Relaxed structures from a DFT study of interstitial Ar in GaN (P63mc)

They can include metastable forms and reference structures, such as a clean host or a free molecule. Learned potentials proposed many of the starting structures, and made any amorphous part.

A periodic cell (ArGa36N36), relaxed in HSE06:
73
Lattice="9.5516 0 0 4.7758 8.2719 0 0 0 10.3689" pbc="T T T"
Ga 3.183 1.739 0.018
Ga 9.52 1.739 0.017
Ga 4.842 4.608 0.018
Ga 7.862 4.607 0.018
Ga 9.482 7.386 0.021
Ga 12.776 7.388 0.022
N 3.165 1.724 1.942
N 9.531 1.723 1.941
N 4.836 4.622 1.94
N 7.857 4.622 1.94
N 6.348 1.817 1.959
N 11.122 4.573 2.002
N 6.348 7.334 1.958
N 9.463 7.369 1.951
N 12.785 7.368 1.953
Ga 3.307 3.575 2.337
Ga 9.388 3.575 2.34
Ga 11.123 6.565 2.38
Ga 1.572 0.879 2.624
Ga 4.759 0.897 2.633
Ga 7.937 0.897 2.633
Ga 6.347 3.653 2.637
Ga 4.776 6.423 2.624
Ga 7.921 6.422 2.623
Ga 11.13 4.565 3.999
N 3.277 3.601 4.284
N 9.43 3.601 4.284
N 11.13 6.473 4.35
N 1.577 0.91 4.573
N 4.764 0.883 4.575
N 7.941 0.884 4.577
N 6.353 3.654 4.581
N 4.761 6.411 4.572
N 7.946 6.41 4.57
Ga 6.352 1.812 5.194
Ga 3.179 1.855 5.158
Ga 9.525 1.855 5.157
Ga 4.726 4.555 5.16
Ga 7.979 4.554 5.16
Ga 6.353 7.336 5.203
Ga 9.569 7.298 5.173
Ga 12.688 7.298 5.173
Ar 11.121 4.298 6.126
N 6.348 1.812 7.135
N 3.166 1.868 7.147
N 9.53 1.868 7.145
N 4.71 4.553 7.143
N 7.986 4.553 7.144
N 6.349 7.333 7.143
N 9.57 7.299 7.146
N 12.678 7.299 7.143
Ga 4.754 0.892 7.748
Ga 7.943 0.892 7.747
Ga 6.348 3.656 7.741
Ga 1.572 0.917 7.753
Ga 4.746 6.405 7.759
Ga 7.951 6.405 7.76
Ga 11.125 6.465 8.013
Ga 3.232 3.626 8.053
Ga 9.465 3.626 8.053
N 11.124 4.581 8.338
N 1.576 0.896 9.708
N 4.765 0.904 9.695
N 7.938 0.905 9.694
N 6.352 3.651 9.688
N 4.768 6.424 9.711
N 7.938 6.423 9.713
N 3.299 3.588 10.002
N 9.407 3.588 9.998
N 11.131 6.572 9.975
Ga 11.129 4.592 10.257
Ga 6.352 1.821 10.352
Ga 6.352 7.338 10.363

A periodic cell (ArGa36N36, charge +2), relaxed in DD-RSH-CAM:
73
Lattice="9.5516 0 0 4.7758 8.2719 0 0 0 10.3689" pbc="T T T"
Ga 4.806 4.425 0.03
Ga 11.122 4.425 0.03
Ga 6.444 7.313 0.044
Ga 9.487 7.312 0.043
Ga 12.742 7.131 0.161
N 3.184 1.796 1.944
N 6.348 1.796 1.895
N 9.573 1.796 1.893
N 7.96 4.556 1.946
N 4.78 4.472 1.952
N 11.141 4.472 1.952
N 6.425 7.331 1.954
N 9.496 7.331 1.953
N 12.737 7.275 2.128
Ga 7.96 0.999 2.469
Ga 4.929 6.29 2.474
Ga 10.994 6.291 2.475
Ga 1.609 0.882 2.586
Ga 4.761 0.882 2.585
Ga 3.185 3.615 2.628
Ga 6.382 3.623 2.584
Ga 9.54 3.623 2.584
Ga 7.961 6.386 2.632
Ga 12.742 7.331 4.173
N 4.851 6.389 4.401
N 11.083 6.391 4.402
N 1.608 0.902 4.535
N 4.771 0.902 4.533
N 7.966 0.953 4.455
N 6.371 3.677 4.531
N 9.561 3.677 4.532
N 3.19 3.685 4.584
N 7.966 6.425 4.579
Ga 6.342 1.843 5.099
Ga 9.587 1.843 5.101
Ga 3.189 1.836 5.182
Ga 4.791 4.61 5.185
Ga 7.966 4.581 5.173
Ga 11.139 4.611 5.187
Ga 6.356 7.336 5.165
Ga 9.575 7.337 5.165
Ar 12.743 6.874 6.44
N 3.184 1.863 7.13
N 6.301 1.924 7.061
N 9.617 1.921 7.064
N 7.961 4.602 7.127
N 6.34 7.361 7.147
N 9.584 7.363 7.147
N 4.767 4.701 7.192
N 11.153 4.705 7.193
Ga 7.958 1.244 7.526
Ga 7.964 6.437 7.745
Ga 1.607 0.93 7.755
Ga 4.763 0.932 7.756
Ga 3.184 3.705 7.779
Ga 6.345 3.737 7.758
Ga 9.577 3.737 7.759
Ga 4.945 6.457 8.095
Ga 10.987 6.47 8.095
N 12.732 7.995 8.518
N 1.613 0.847 9.7
N 4.766 0.848 9.702
N 3.189 3.611 9.725
N 6.4 3.571 9.699
N 9.529 3.57 9.701
N 7.966 6.363 9.697
N 7.965 0.653 9.797
N 4.851 6.299 9.971
N 11.083 6.297 9.967
Ga 6.345 1.733 10.318
Ga 9.585 1.733 10.317
Ga 3.188 1.784 10.359
Ga 7.965 4.526 10.357

A periodic cell (ArGa36N36, charge +1, net moment 1 μB), relaxed in DD-RSH-CAM:
73
Lattice="9.5516 0 0 4.7758 8.2719 0 0 0 10.3689" pbc="T T T"
Ga 7.962 4.603 0.019
Ga 12.749 7.366 0.012
Ar 3.795 2.196 1.012
N 6.337 1.806 1.983
N 9.57 1.833 1.957
N 4.729 4.59 1.983
N 7.955 4.596 1.963
N 11.169 4.572 1.966
N 6.37 7.376 1.957
N 9.541 7.391 1.964
N 12.738 7.357 1.958
Ga 7.961 0.923 2.58
Ga 6.358 3.674 2.583
Ga 9.55 3.677 2.588
Ga 4.777 6.438 2.581
Ga 7.956 6.438 2.587
Ga 11.145 6.439 2.562
Ga 1.481 0.859 2.746
Ga 4.874 0.824 2.87
Ga 3.149 3.816 2.871
N 3.115 1.803 2.981
N 7.979 0.923 4.529
N 6.381 3.689 4.533
N 9.553 3.689 4.538
N 7.967 6.435 4.538
N 11.16 6.448 4.514
N 4.785 6.455 4.53
N 1.544 0.897 4.715
N 4.861 0.883 4.79
N 3.192 3.776 4.791
Ga 3.195 1.85 5.179
Ga 6.45 1.879 5.21
Ga 9.515 1.872 5.205
Ga 7.964 4.603 5.191
Ga 4.848 4.655 5.211
Ga 11.086 4.654 5.215
Ga 6.374 7.312 5.205
Ga 9.569 7.28 5.215
Ga 12.745 7.364 5.185
N 6.44 1.881 7.131
N 9.506 1.874 7.137
N 4.846 4.643 7.132
N 11.073 4.644 7.129
N 6.372 7.3 7.136
N 9.555 7.272 7.128
N 12.734 7.356 7.149
N 3.183 1.842 7.229
N 7.957 4.598 7.15
Ga 4.917 0.839 7.566
Ga 1.468 0.851 7.629
Ga 3.182 3.845 7.566
Ga 7.967 0.921 7.808
Ga 6.382 3.688 7.812
Ga 9.536 3.692 7.807
Ga 4.777 6.446 7.808
Ga 7.963 6.419 7.806
Ga 11.149 6.441 7.824
Ga 3.197 1.851 9.271
N 4.878 0.864 9.498
N 3.183 3.801 9.498
N 1.578 0.915 9.614
N 7.994 0.929 9.754
N 6.363 3.677 9.767
N 9.56 3.688 9.755
N 7.97 6.443 9.754
N 11.155 6.443 9.768
N 4.796 6.464 9.754
Ga 6.381 1.815 10.343
Ga 4.76 4.626 10.343
Ga 11.176 4.588 10.348
Ga 9.559 7.391 10.347
Ga 9.595 1.848 10.364
Ga 6.393 7.392 10.364

A periodic cell (ArGa36N36), relaxed in DD-RSH-CAM:
73
Lattice="9.5516 0 0 4.7758 8.2719 0 0 0 10.3689" pbc="T T T"
Ga 3.183 1.74 0.018
Ga 9.52 1.74 0.018
Ga 4.841 4.607 0.019
Ga 7.863 4.606 0.019
Ga 9.483 7.386 0.022
Ga 12.775 7.388 0.023
N 3.165 1.724 1.942
N 9.53 1.723 1.942
N 4.836 4.621 1.941
N 7.857 4.621 1.94
N 6.348 1.817 1.96
N 11.121 4.573 2.006
N 6.348 7.333 1.958
N 9.463 7.37 1.952
N 12.784 7.368 1.953
Ga 3.306 3.575 2.335
Ga 9.389 3.575 2.338
Ga 11.123 6.564 2.377
Ga 1.572 0.879 2.622
Ga 4.759 0.897 2.632
Ga 7.938 0.896 2.633
Ga 6.348 3.654 2.636
Ga 4.776 6.423 2.622
Ga 7.921 6.422 2.621
Ga 11.13 4.564 4.001
N 3.275 3.602 4.282
N 9.432 3.602 4.282
N 11.13 6.472 4.348
N 1.577 0.911 4.572
N 4.764 0.884 4.576
N 7.941 0.884 4.578
N 6.353 3.655 4.582
N 4.761 6.411 4.573
N 7.947 6.41 4.57
Ga 6.352 1.812 5.194
Ga 3.179 1.855 5.156
Ga 9.525 1.855 5.155
Ga 4.726 4.554 5.158
Ga 7.979 4.553 5.158
Ga 6.353 7.336 5.202
Ga 9.569 7.298 5.171
Ga 12.688 7.298 5.171
Ar 11.122 4.299 6.123
N 6.348 1.812 7.136
N 3.166 1.868 7.148
N 9.531 1.869 7.146
N 4.709 4.552 7.144
N 7.987 4.553 7.145
N 6.348 7.333 7.143
N 9.57 7.299 7.147
N 12.677 7.298 7.145
Ga 4.754 0.893 7.747
Ga 7.944 0.893 7.746
Ga 6.349 3.656 7.74
Ga 1.572 0.917 7.754
Ga 4.745 6.405 7.758
Ga 7.952 6.405 7.76
Ga 11.125 6.464 8.016
Ga 3.229 3.628 8.054
Ga 9.468 3.628 8.053
N 11.124 4.581 8.337
N 1.576 0.896 9.71
N 4.765 0.904 9.696
N 7.939 0.904 9.695
N 6.352 3.651 9.689
N 4.768 6.424 9.712
N 7.939 6.422 9.715
N 3.297 3.589 10.004
N 9.409 3.589 10
N 11.131 6.57 9.979
Ga 11.128 4.591 10.253
Ga 6.351 1.821 10.352
Ga 6.352 7.338 10.362

A periodic cell (ArGa36N36), relaxed in HSE06:
73
Lattice="9.5516 0 0 4.7758 8.2719 0 0 0 10.3689" pbc="T T T"
Ga 7.99 4.594 0.018
Ga 12.77 7.353 0.01
Ar 3.438 1.964 0.942
N 6.347 1.803 1.96
N 9.619 1.814 1.958
N 4.753 4.564 1.959
N 7.981 4.588 1.958
N 11.206 4.559 1.962
N 12.761 7.346 1.95
N 6.398 7.394 1.958
N 9.569 7.395 1.961
Ga 7.985 0.916 2.563
Ga 6.374 3.66 2.569
Ga 9.584 3.662 2.576
Ga 4.804 6.427 2.563
Ga 7.981 6.44 2.576
Ga 11.165 6.426 2.559
Ga 1.567 0.885 2.827
Ga 4.859 0.868 2.871
Ga 3.199 3.743 2.868
N 3.198 1.826 3.15
N 7.987 0.908 4.511
N 6.402 3.677 4.522
N 9.57 3.674 4.53
N 4.798 6.433 4.511
N 7.984 6.422 4.53
N 11.176 6.433 4.506
N 1.485 0.839 4.787
N 4.934 0.841 4.817
N 3.211 3.821 4.816
Ga 3.202 1.828 5.069
Ga 6.475 1.864 5.203
Ga 9.506 1.855 5.206
Ga 4.868 4.646 5.202
Ga 7.985 4.591 5.179
Ga 11.105 4.646 5.203
Ga 6.377 7.276 5.206
Ga 9.593 7.265 5.204
Ga 12.763 7.349 5.167
N 6.47 1.877 7.127
N 9.507 1.873 7.136
N 4.879 4.633 7.126
N 7.982 4.587 7.143
N 11.086 4.635 7.125
N 6.394 7.265 7.136
N 9.575 7.251 7.126
N 12.76 7.346 7.143
N 3.205 1.829 7.184
Ga 4.94 0.828 7.526
Ga 3.205 3.834 7.522
Ga 1.482 0.835 7.565
Ga 7.985 0.911 7.818
Ga 6.409 3.679 7.809
Ga 9.557 3.681 7.808
Ga 4.799 6.429 7.818
Ga 7.984 6.405 7.808
Ga 11.171 6.428 7.82
Ga 3.225 1.844 9.181
N 1.573 0.889 9.536
N 4.911 0.854 9.467
N 3.212 3.798 9.466
N 8.005 0.921 9.762
N 6.392 3.67 9.76
N 9.588 3.675 9.756
N 4.817 6.442 9.761
N 7.994 6.436 9.755
N 11.176 6.432 9.762
Ga 6.373 1.809 10.343
Ga 4.771 4.584 10.341
Ga 11.212 4.574 10.347
Ga 9.585 7.393 10.346
Ga 9.628 1.824 10.357
Ga 6.411 7.397 10.356

A periodic cell (ArGa36N36, charge +1, net moment 1 μB), relaxed in DD-RSH-CAM:
73
Lattice="9.5516 0 0 4.7758 8.2719 0 0 0 10.3689" pbc="T T T"
Ga 3.199 1.752 0.028
Ga 6.375 1.834 0
Ga 9.547 1.753 0.026
Ga 4.855 4.622 0.027
Ga 7.891 4.621 0.028
Ga 6.372 7.35 0.004
Ga 9.511 7.373 0.023
Ga 12.786 7.373 0.022
N 3.187 1.746 1.948
N 9.55 1.746 1.947
N 4.847 4.625 1.941
N 7.887 4.627 1.942
N 6.368 1.83 1.967
N 11.143 4.584 2.043
N 6.368 7.347 1.964
N 9.504 7.368 1.956
N 12.783 7.367 1.954
Ga 3.329 3.586 2.387
Ga 9.407 3.587 2.386
Ga 11.144 6.565 2.45
Ga 1.593 0.893 2.628
Ga 4.783 0.906 2.626
Ga 7.955 0.905 2.625
Ga 6.368 3.665 2.637
Ga 4.795 6.433 2.621
Ga 7.942 6.434 2.621
Ga 11.149 4.587 4.083
N 3.293 3.623 4.316
N 9.455 3.624 4.314
N 11.151 6.458 4.431
N 1.599 0.931 4.582
N 4.795 0.888 4.57
N 7.953 0.89 4.571
N 6.376 3.668 4.584
N 4.782 6.427 4.57
N 7.966 6.428 4.569
Ga 3.222 1.844 5.158
Ga 6.373 1.826 5.198
Ga 9.527 1.845 5.156
Ga 4.758 4.577 5.16
Ga 7.992 4.578 5.161
Ga 9.575 7.315 5.186
Ga 12.725 7.316 5.184
Ga 6.374 7.352 5.2
Ar 11.147 3.881 6.176
N 6.369 1.828 7.143
N 4.741 4.578 7.145
N 7.997 4.579 7.147
N 12.72 7.336 7.147
N 6.368 7.351 7.144
N 3.2 1.87 7.17
N 9.538 1.875 7.166
N 9.569 7.335 7.15
Ga 6.369 3.669 7.745
Ga 1.592 0.922 7.77
Ga 4.78 0.913 7.769
Ga 7.96 0.913 7.767
Ga 4.775 6.428 7.769
Ga 7.961 6.429 7.771
Ga 11.145 6.554 7.934
Ga 9.424 3.636 8.05
Ga 3.32 3.631 8.051
N 11.15 4.666 8.159
N 1.598 0.908 9.721
N 4.793 0.907 9.72
N 7.955 0.907 9.717
N 6.374 3.663 9.697
N 4.788 6.433 9.719
N 7.959 6.433 9.722
N 11.149 6.496 9.906
N 3.266 3.626 9.973
N 9.483 3.627 9.969
Ga 11.149 4.587 10.367

A periodic cell (ArGa36N36, charge +1, atomic moments summing to 0.8 μB), relaxed in r2SCAN:
73
Lattice="9.5516 0 0 4.7758 8.2719 0 0 0 10.3689" pbc="T T T"
Ga 3.199 1.746 0.026
Ga 9.547 1.748 0.024
Ga 6.374 1.832 0.003
Ga 4.86 4.623 0.027
Ga 7.888 4.622 0.026
Ga 6.371 7.35 0.008
Ga 9.507 7.375 0.023
Ga 12.788 7.375 0.022
N 3.187 1.741 1.947
N 9.552 1.742 1.945
N 4.849 4.629 1.942
N 7.885 4.631 1.94
N 6.369 1.832 1.965
N 11.144 4.584 2.031
N 6.368 7.347 1.966
N 9.501 7.369 1.955
N 12.786 7.366 1.954
Ga 3.329 3.585 2.379
Ga 9.407 3.586 2.377
Ga 11.143 6.566 2.448
Ga 1.592 0.894 2.634
Ga 4.786 0.907 2.629
Ga 7.953 0.906 2.628
Ga 6.368 3.665 2.64
Ga 4.794 6.433 2.628
Ga 7.942 6.433 2.628
Ga 11.151 4.585 4.08
N 3.299 3.617 4.312
N 9.452 3.621 4.31
N 11.149 6.457 4.433
N 1.597 0.933 4.584
N 4.796 0.886 4.57
N 7.953 0.886 4.571
N 6.375 3.667 4.584
N 4.785 6.428 4.574
N 7.964 6.426 4.573
Ga 3.223 1.842 5.162
Ga 6.375 1.825 5.198
Ga 9.524 1.845 5.159
Ga 4.757 4.576 5.163
Ga 7.992 4.575 5.163
Ga 9.575 7.313 5.189
Ga 12.724 7.313 5.188
Ga 6.374 7.355 5.205
Ar 11.148 3.9 6.187
N 6.369 1.828 7.141
N 4.741 4.58 7.143
N 8 4.58 7.143
N 9.569 7.333 7.148
N 12.72 7.334 7.145
N 6.368 7.351 7.146
N 3.2 1.875 7.167
N 9.539 1.88 7.163
Ga 6.37 3.671 7.744
Ga 1.592 0.925 7.764
Ga 4.778 0.913 7.765
Ga 7.963 0.914 7.763
Ga 4.775 6.428 7.769
Ga 7.961 6.428 7.77
Ga 11.145 6.55 7.933
Ga 3.321 3.632 8.055
Ga 9.425 3.639 8.053
N 11.153 4.667 8.183
N 1.597 0.906 9.714
N 4.793 0.907 9.714
N 7.954 0.907 9.711
N 6.373 3.659 9.693
N 4.787 6.433 9.717
N 7.957 6.433 9.719
N 11.147 6.504 9.908
N 3.272 3.621 9.979
N 9.478 3.624 9.974
Ga 11.15 4.587 10.355
